Relaxed structures: Ge3N4

A uniaxial stress strained Ge3N4 along [1-100]. Positive strain is tensile. The atoms and the rest of the lattice relaxed, so that the only stress is the imposed one.

Ge3N4 (P63/m), +1.2% uniaxial strain along [1-100], relaxed in PBEsol (VASP):
{"group": "P2_1/m", "cell": {"a": 8.004, "b": 3.078, "c": 8.109, "beta": 119.56}, "sites": [["Ge", "2e", 0.1693, 0.75, 0.7651], ["Ge", "2e", 0.2395, 0.75, 0.411], ["Ge", "2e", 0.4049, 0.25, 0.1697], ["N", "2e", 0.025, 0.25, 0.6956], ["N", "2e", 0.3072, 0.25, 0.3343], ["N", "2e", 0.3276, 0.75, 0.0262], ["N", "2e", 0.3343, 0.75, 0.6688]]}

Ge3N4 (P63/m), +2.4% uniaxial strain along [1-100], relaxed in PBEsol (VASP):
{"group": "P2_1/m", "cell": {"a": 7.957, "b": 3.074, "c": 8.17, "beta": 119.12}, "sites": [["Ge", "2e", 0.169, 0.75, 0.7672], ["Ge", "2e", 0.2418, 0.75, 0.4151], ["Ge", "2e", 0.4033, 0.25, 0.1699], ["N", "2e", 0.0241, 0.25, 0.6958], ["N", "2e", 0.3098, 0.25, 0.3381], ["N", "2e", 0.325, 0.75, 0.0267], ["N", "2e", 0.3353, 0.75, 0.6709]]}

Ge3N4 (P63/m), +3.6% uniaxial strain along [1-100], relaxed in PBEsol (VASP):
{"group": "P2_1/m", "cell": {"a": 7.911, "b": 3.071, "c": 8.231, "beta": 118.68}, "sites": [["Ge", "2e", 0.1688, 0.75, 0.7693], ["Ge", "2e", 0.2438, 0.75, 0.4188], ["Ge", "2e", 0.4018, 0.25, 0.1703], ["N", "2e", 0.0234, 0.25, 0.6962], ["N", "2e", 0.3121, 0.25, 0.3414], ["N", "2e", 0.3226, 0.75, 0.0271], ["N", "2e", 0.3361, 0.75, 0.6726]]}

Ge3N4 (P63/m), +3.6% uniaxial strain along [1-100], other dimensions held, relaxed in PBEsol (VASP):
{"group": "P2_1/m", "cell": {"a": 8.048, "b": 3.085, "c": 8.266, "beta": 119.13}, "sites": [["Ge", "2e", 0.1753, 0.25, 0.4145], ["Ge", "2e", 0.2315, 0.25, 0.8278], ["Ge", "2e", 0.4025, 0.75, 0.2309], ["N", "2e", 0.0299, 0.75, 0.338], ["N", "2e", 0.2979, 0.75, 0.9717], ["N", "2e", 0.3291, 0.25, 0.3028], ["N", "2e", 0.3351, 0.25, 0.6703]]}
